Relaxed structures: ScNi2P2

In ScNi2P2, every Sc atom was replaced by Y, Zr or Lu. Each began in the structure of ScNi2P2, and the atoms and the lattice relaxed within its symmetry.

ScNi2P2 (P-3m1), relaxed in SCAN+rVV10 (VASP):
{"group": "P-3m1", "cell": {"a": 3.702, "c": 5.982}, "sites": [["Ni", "2d", "1/3", "2/3", 0.3625], ["P", "2d", "1/3", "2/3", 0.7314], ["Sc", "1a", 0, 0, 0]]}

YNi2P2 (P-3m1), relaxed in r2SCAN (our DFT code):
{"group": "P-3m1", "cell": {"a": 3.76, "c": 6.381}, "sites": [["Ni", "2d", "1/3", "2/3", 0.3721], ["P", "2d", "1/3", "2/3", 0.7177], ["Y", "1a", 0, 0, 0]]}

YNi2P2 (P-3m1), relaxed in PBEsol (our DFT code):
{"group": "P-3m1", "cell": {"a": 3.731, "c": 6.328}, "sites": [["Ni", "2d", "1/3", "2/3", 0.3715], ["P", "2d", "1/3", "2/3", 0.719], ["Y", "1a", 0, 0, 0]]}

YNi2P2 (P-3m1), relaxed in SCAN+rVV10 (VASP):
{"group": "P-3m1", "cell": {"a": 3.745, "c": 6.357}, "sites": [["Ni", "2d", "1/3", "2/3", 0.3718], ["P", "2d", "1/3", "2/3", 0.7175], ["Y", "1a", 0, 0, 0]]}

YNi2P2 (P-3m1), relaxed in r2SCAN+rVV10 (our DFT code):
{"group": "P-3m1", "cell": {"a": 3.748, "c": 6.369}, "sites": [["Ni", "2d", "1/3", "2/3", 0.3725], ["P", "2d", "1/3", "2/3", 0.7181], ["Y", "1a", 0, 0, 0]]}

ZrNi2P2 (P-3m1), relaxed in SCAN+rVV10 (VASP):
{"group": "P-3m1", "cell": {"a": 3.682, "c": 6.031}, "sites": [["Ni", "2d", "1/3", "2/3", 0.3638], ["P", "2d", "1/3", "2/3", 0.7328], ["Zr", "1a", 0, 0, 0]]}

ZrNi2P2 (P-3m1), relaxed in r2SCAN+rVV10 (our DFT code):
{"group": "P-3m1", "cell": {"a": 3.681, "c": 6.052}, "sites": [["Ni", "2d", "1/3", "2/3", 0.365], ["P", "2d", "1/3", "2/3", 0.7335], ["Zr", "1a", 0, 0, 0]]}

LuNi2P2 (P-3m1), relaxed in r2SCAN (our DFT code):
{"group": "P-3m1", "cell": {"a": 3.75, "c": 6.171}, "sites": [["Lu", "1a", 0, 0, 0], ["Ni", "2d", "1/3", "2/3", 0.3646], ["P", "2d", "1/3", "2/3", 0.7233]]}

LuNi2P2 (P-3m1), relaxed in PBEsol (our DFT code):
{"group": "P-3m1", "cell": {"a": 3.719, "c": 6.137}, "sites": [["Lu", "1a", 0, 0, 0], ["Ni", "2d", "1/3", "2/3", 0.3661], ["P", "2d", "1/3", "2/3", 0.7254]]}

LuNi2P2 (P-3m1), relaxed in SCAN+rVV10 (VASP):
{"group": "P-3m1", "cell": {"a": 3.74, "c": 6.1}, "sites": [["Lu", "1a", 0, 0, 0], ["Ni", "2d", "1/3", "2/3", 0.3609], ["P", "2d", "1/3", "2/3", 0.7231]]}

LuNi2P2 (P-3m1), relaxed in r2SCAN+rVV10 (our DFT code):
{"group": "P-3m1", "cell": {"a": 3.735, "c": 6.163}, "sites": [["Lu", "1a", 0, 0, 0], ["Ni", "2d", "1/3", "2/3", 0.3658], ["P", "2d", "1/3", "2/3", 0.7242]]}

YNi2P2 (P-3m1), held on the lattice of ScNi2P2, relaxed in r2SCAN (our DFT code):
{"group": "P-3m1", "cell": {"a": 3.705, "c": 6.026}, "sites": [["Ni", "2d", "1/3", "2/3", 0.3667], ["P", "2d", "1/3", "2/3", 0.722], ["Y", "1a", 0, 0, 0]]}

YNi2P2 (P-3m1), held on the lattice of ScNi2P2, relaxed in PBEsol (our DFT code):
{"group": "P-3m1", "cell": {"a": 3.683, "c": 5.967}, "sites": [["Ni", "2d", "1/3", "2/3", 0.3664], ["P", "2d", "1/3", "2/3", 0.7246], ["Y", "1a", 0, 0, 0]]}

YNi2P2 (P-3m1), held on the lattice of ScNi2P2, relaxed in SCAN+rVV10 (VASP):
{"group": "P-3m1", "cell": {"a": 3.711, "c": 5.962}, "sites": [["Ni", "2d", "1/3", "2/3", 0.3633], ["P", "2d", "1/3", "2/3", 0.7213], ["Y", "1a", 0, 0, 0]]}

YNi2P2 (P-3m1), held on the lattice of ScNi2P2, relaxed in r2SCAN+rVV10 (our DFT code):
{"group": "P-3m1", "cell": {"a": 3.693, "c": 6.015}, "sites": [["Ni", "2d", "1/3", "2/3", 0.3673], ["P", "2d", "1/3", "2/3", 0.7226], ["Y", "1a", 0, 0, 0]]}
